Relaxed structures: CdHgTe2

In CdHgTe2, every Te atom was replaced by S or Se. Each began in the structure of CdHgTe2, and the atoms and the lattice relaxed within its symmetry.

CdHgTe2 (I-42d), relaxed in r2SCAN (our DFT code):
{"group": "I-42d", "cell": {"a": 6.562, "c": 13.141}, "sites": [["Cd", "4b", 0, 0, 0.5], ["Hg", "4a", 0, 0, 0], ["Te", "8d", 0.249, 0.75, 0.625]]}

CdHgTe2 (I-42d), relaxed in vdW-DF3-opt2 (Quantum ESPRESSO):
{"group": "I-42d", "cell": {"a": 6.578, "c": 13.173}, "sites": [["Cd", "4b", 0, 0, 0.5], ["Hg", "4a", 0, 0, 0], ["Te", "8d", 0.2479, 0.75, 0.625]]}

CdHgS2 (I-42d), relaxed in r2SCAN (our DFT code):
{"group": "I-42d", "cell": {"a": 5.897, "c": 11.825}, "sites": [["Cd", "4b", 0, 0, 0.5], ["Hg", "4a", 0, 0, 0], ["S", "8d", 0.2464, 0.75, 0.625]]}

CdHgS2 (I-42d), relaxed in PBEsol (VASP):
{"group": "I-42d", "cell": {"a": 5.855, "c": 11.739}, "sites": [["Cd", "4b", 0, 0, 0.5], ["Hg", "4a", 0, 0, 0], ["S", "8d", 0.2468, 0.75, 0.625]]}

CdHgS2 (I-42d), relaxed in vdW-DF3-opt2 (Quantum ESPRESSO):
{"group": "I-42d", "cell": {"a": 5.91, "c": 11.849}, "sites": [["Cd", "4b", 0, 0, 0.5], ["Hg", "4a", 0, 0, 0], ["S", "8d", 0.2457, 0.75, 0.625]]}

CdHgSe2 (I-42d), relaxed in r2SCAN (our DFT code):
{"group": "I-42d", "cell": {"a": 6.154, "c": 12.334}, "sites": [["Cd", "4b", 0, 0, 0.5], ["Hg", "4a", 0, 0, 0], ["Se", "8d", 0.2468, 0.75, 0.625]]}
